Orthorhombic VFe2Pt6 from first principles

This crystal was derived from VFe2Pd6 (Fmmm) by replacing Pd by Pt.

Method
Our DFT code relaxed the cell in r2SCAN, with our DFT code's soft PAW datasets, plane waves to 500 eV, Gaussian smearing of 0.1 eV. A copy was also relaxed with the machine-learned potential MACE-MPA-0.

Computing times, on virtual CPUs of a shared AMD EPYC server
Method | k-points | One run
r2SCAN (our DFT code) | 10×10×10 | 2 min on 4 CPUs
r2SCAN (VASP) | 10×10×10 | not given
r2SCAN (our DFT code, second run) | 10×10×10 | 2.2 min on 2 CPUs
MACE-MPA-0 | n/a | under 1 s on 1 CPU
PBEsol+DMFT (w2dynamics) | 10×10×10 | not given
One run is the wall time to compute the 9-atom cell from scratch, at fixed geometry with those k-points, plus any analysis of its bands, orbitals and charges, which differs between methods. DMFT's k-points and times are for primitive cells, which can have fewer atoms, and one run covers its bands and all the iterations of its loop.

r2SCAN tends to overstate a metal's moments. Bulk VFe2Pt6 was computed with parallel spins. At its relaxed geometry under PBEsol, the lower of two antiparallel starts ends within 15 meV per magnetic atom, so the true order is left open.

Properties
Property | Method and value
Formation energy (eV/atom) | MACE-MPA-0 gives −0.363
Volume per atom (Å³) | MACE-MPA-0 gives 14.56
Bulk modulus (GPa) | MACE-MPA-0 gives 236

Dynamical mean-field theory (PBEsol+DMFT in w2dynamics; U = 6.6 eV and J = 0.82 eV on Fe d; U = 4.9 eV and J = 0.64 eV on V d) describes the paramagnet at 600 K. Such results depend on U and J. The paramagnet is a bad metal, in which d electrons of Fe scatter too strongly to form quasiparticles, so it has no mass enhancement. It has unscreened d moments of up to 2.4 μB.

Stability
At 0 K, MACE-MPA-0 finds no imaginary vibration in a supercell of 72 atoms.

Structure
Orthorhombic, Fmmm (No. 69), with a = 3.880 Å, b = 11.481 Å, c = 11.671 Å
V 4a (0, 0, 0)
Fe 8i (0, 0, 0.3356)
Pt 8h (0, 0.3431, 0), 16m (0, 0.1566, 0.1667)